Relaxed structures: Ta3Ru4Al

In Ta3Ru4Al, every Ta atom was replaced by Nb or Mo. Each began in the structure of Ta3Ru4Al, and the atoms and the lattice relaxed within its symmetry.

Ta3Ru4Al (Cmmm), relaxed in PBEsol (our DFT code):
{"group": "Cmmm", "cell": {"a": 6.092, "b": 12.616, "c": 3.097}, "sites": [["Al", "2c", 0, 0.5, 0.5], ["Ru", "8p", 0.2463, 0.3798, 0], ["Ta", "2d", 0, 0, 0.5], ["Ta", "4j", 0, 0.2501, 0.5]]}

Ta3Ru4Al (Cmmm), relaxed in SOGGA (VASP):
{"group": "Cmmm", "cell": {"a": 6.085, "b": 12.576, "c": 3.091}, "sites": [["Al", "2c", 0, 0.5, 0.5], ["Ru", "8p", 0.2462, 0.3797, 0], ["Ta", "2d", 0, 0, 0.5], ["Ta", "4j", 0, 0.2501, 0.5]]}

Nb3Ru4Al (Cmmm), relaxed in PBEsol (our DFT code):
{"group": "Cmmm", "cell": {"a": 6.095, "b": 12.536, "c": 3.114}, "sites": [["Al", "2c", 0, 0.5, 0.5], ["Nb", "2d", 0, 0, 0.5], ["Nb", "4j", 0, 0.2509, 0.5], ["Ru", "8p", 0.246, 0.3803, 0]]}

Nb3Ru4Al (Cmmm), relaxed in SOGGA (VASP):
{"group": "Cmmm", "cell": {"a": 6.084, "b": 12.49, "c": 3.104}, "sites": [["Al", "2c", 0, 0.5, 0.5], ["Nb", "2d", 0, 0, 0.5], ["Nb", "4j", 0, 0.2508, 0.5], ["Ru", "8p", 0.246, 0.3801, 0]]}

Mo3Ru4Al (Cmmm), relaxed in PBEsol (our DFT code):
{"group": "Cmmm", "cell": {"a": 6.727, "b": 11.642, "c": 2.87}, "sites": [["Al", "2c", 0, 0.5, 0.5], ["Mo", "2d", 0, 0, 0.5], ["Mo", "4j", 0, 0.2269, 0.5], ["Ru", "8p", 0.225, 0.376, 0]]}

Mo3Ru4Al (Cmmm), relaxed in SOGGA (VASP):
{"group": "Cmmm", "cell": {"a": 6.708, "b": 11.617, "c": 2.864}, "sites": [["Al", "2c", 0, 0.5, 0.5], ["Mo", "2d", 0, 0, 0.5], ["Mo", "4j", 0, 0.2273, 0.5], ["Ru", "8p", 0.2251, 0.376, 0]]}

Mo3Ru4Al (Cmmm), held on the lattice of Ta3Ru4Al, relaxed in r2SCAN (our DFT code):
{"group": "Cmmm", "cell": {"a": 6.12, "b": 12.675, "c": 3.109}, "sites": [["Al", "2c", 0, 0.5, 0.5], ["Mo", "2d", 0, 0, 0.5], ["Mo", "4j", 0, 0.2423, 0.5], ["Ru", "8p", 0.2365, 0.3823, 0]]}

Mo3Ru4Al (Cmmm), held on the lattice of Ta3Ru4Al, relaxed in PBEsol (our DFT code):
{"group": "Cmmm", "cell": {"a": 6.092, "b": 12.616, "c": 3.097}, "sites": [["Al", "2c", 0, 0.5, 0.5], ["Mo", "2d", 0, 0, 0.5], ["Mo", "4j", 0, 0.2399, 0.5], ["Ru", "8p", 0.2346, 0.3817, 0]]}

Mo3Ru4Al (Cmmm), held on the lattice of Ta3Ru4Al, relaxed in SOGGA (VASP):
{"group": "Cmmm", "cell": {"a": 6.084, "b": 12.577, "c": 3.091}, "sites": [["Al", "2c", 0, 0.5, 0.5], ["Mo", "2d", 0, 0, 0.5], ["Mo", "4j", 0, 0.24, 0.5], ["Ru", "8p", 0.2347, 0.3815, 0]]}
